Relaxed structures: Pt3Ni3Sb2

In Pt3Ni3Sb2, every Sb atom was replaced by P or Pb. Each began in the structure of Pt3Ni3Sb2, and the atoms and the lattice relaxed within its symmetry.

Pt3Ni3Pb2 (P-4m2), held on the lattice of Pt3Ni3Sb2, relaxed in PBEsol (VASP):
{"group": "P-4m2", "cell": {"a": 3.851, "c": 7.851}, "sites": [["Ni", "1c", 0.5, 0.5, 0.5], ["Ni", "2g", 0, 0.5, 0.7441], ["Pb", "1a", 0, 0, 0], ["Pb", "1d", 0, 0, 0.5], ["Pt", "1b", 0.5, 0.5, 0], ["Pt", "2g", 0, 0.5, 0.2597]]}
